Relaxed structures: InSb3Se3Te3

In a sheet of InSb3Se3Te3, a fraction x of the Se atoms was replaced by S. Every composition used one cell of 10 atoms with 3 of these sites, and the atoms and the in-plane lattice relaxed.

A sheet of InSb3Se3Te3, relaxed in PBE (VASP):
10
Lattice="4.1948 0 0 0 7.2482 0 0 0 20.0899" pbc="T T F"
Te 0 4.882 6.459
Se 2.097 1.161 6.627
Sb 2.097 6.124 8.149
Sb 0 2.329 8.193
Se 0 0.088 10.145
Te 2.097 3.566 10.105
In 2.097 1.136 11.971
Sb 0 4.882 12.112
Se 2.097 6.083 13.515
Te 0 2.367 13.635

A sheet of InSb3Se2STe3, relaxed in PBE (VASP):
10
Lattice="4.1635 0 0 0 7.252 0 0 0 20.0644" pbc="T T F"
Te 0 4.879 6.503
Se 2.082 1.132 6.643
Sb 0 2.268 8.248
Sb 2.082 6.123 8.17
S 0 0.159 10.121
Te 2.082 3.565 10.092
In 2.082 1.112 11.842
Sb 0 4.893 12.084
Se 2.082 6.129 13.465
Te 0 2.376 13.551

A sheet of InSb3SeS2Te3, relaxed in PBE (VASP):
10
Lattice="4.1568 0 0 0 7.1635 0 0 0 20.0644" pbc="T T F"
Te 0 4.834 6.393
S 2.078 1.13 6.771
Sb 2.078 6.081 8.092
Sb 0 2.286 8.173
Se 0 0.078 10.132
Te 2.078 3.515 10.091
In 2.078 1.111 11.98
Sb 0 4.862 12.101
S 2.078 6.004 13.336
Te 0 2.333 13.651

A sheet of InSb3S3Te3, relaxed in PBE (VASP):
10
Lattice="4.1284 0 0 0 7.164 0 0 0 19.9798" pbc="T T F"
Te 0 4.829 6.413
S 2.064 1.098 6.767
Sb 2.064 6.068 8.097
Sb 0 2.222 8.201
S 0 0.14 10.084
Te 2.064 3.51 10.056
In 2.064 1.092 11.833
Sb 0 4.879 12.04
S 2.064 6.047 13.261
Te 0 2.352 13.539
